Computed properties of Ni2AuTe6 (P-31m)

This crystal was modelled from Pd2AuTe6 (P-31m) by replacing Pd by Ni.

Our DFT code relaxed the cell in r2SCAN, with our DFT code's soft PAW datasets, plane waves to 500 eV, Gaussian smearing of 0.1 eV. A copy was also relaxed with the hybrid HSE06 (our DFT code), PBEsol (our DFT code) and the hybrid HISS+SOC (our DFT code).

Computing times, on virtual CPUs of a shared AMD EPYC server
Method | k-points | One run
r2SCAN (our DFT code) | 5×5×6 | 86 s on 1 CPU
r2SCAN (GPAW) | 5×5×6 | not given
PBEsol (our DFT code) | 5×5×6 | 34 s on 1 CPU
r2SCAN (our DFT code, second run) | 5×5×6 | 33 s on 1 CPU
OFR2 (VASP) | 5×5×6 | not given
HSE06 (our DFT code) | 5×5×6 | 61 s on 6 CPUs
HISS+SOC (our DFT code) | 5×5×6 | 3.4 min on 16 CPUs
PBEsol+DMFT (w2dynamics) | 6×6×6 | not given
One run is the wall time to compute the 9-atom cell from scratch, at fixed geometry with those k-points, plus any analysis of its bands, orbitals and charges, which differs between methods. DMFT's k-points and times are for primitive cells, which can have fewer atoms, and one run covers its bands and all the iterations of its loop.

The properties listed below are for a state with no moment on Ni. HSE06 tends to make a metal's bands too wide and its moments too large, so a GGA is often nearer to measurement. HISS+SOC tends to make a metal's bands too wide and its moments too large, so a GGA is often nearer to measurement. HISS is a doubly range-separated hybrid on PBE, with exact exchange only at middle range. The density of states is a broadened average over interpolated bands, and can be 20% or more from the value at the Fermi level itself.

The crystal is trigonal (P-31m). Its primitive cell in extended XYZ format, in Å:
9
Lattice="-3.4496 -5.975 0 6.8993 0 0 0 0 5.3091" pbc="T T T"
Ni 3.45 -1.992 0
Ni 0 -3.983 0
Te -1.232 -2.133 1.355
Te -2.218 -3.842 3.954
Te 2.463 0 1.355
Te 4.436 0 3.954
Te 2.218 -3.842 1.355
Te 1.232 -2.133 3.954
Au 0 0 0

Property | r2SCAN | HSE06 | PBEsol | HISS+SOC
Formation energy (eV/atom) | −0.151 | −0.166 | −0.192 | n/a
Volume per atom (Å³) | 24.32 | 23.80 | 23.19 | 23.81
Bulk modulus (GPa) | n/a | n/a | 67 | n/a
Density of states at E_F (states/eV per atom) | 0.52 | 0.45 | 0.53 | 0.44
Shear modulus (GPa) | n/a | n/a | 31 | n/a
Debye temperature from elasticity (K) | n/a | n/a | 222 | n/a

It has no band gap in r2SCAN, and the states at the Fermi level are mainly Te p and Ni d. It has none in HSE06 or HISS+SOC either. Dynamical mean-field theory (PBEsol+DMFT in w2dynamics; U = 8.5 eV and J = 0.93 eV on Ni d; a static U of 2 eV on Te p) describes the paramagnet at 600 K. Such results depend on U and J, and some true Mott insulators stay metals. The paramagnet is a Fermi liquid. It has a mass enhancement of 1.1 and no large unscreened d moment.

At 0 K, PBEsol finds no imaginary vibration at the zone centre, though HSE06 finds it unstable, with imaginary vibration at the zone centre (down to 42i cm⁻¹).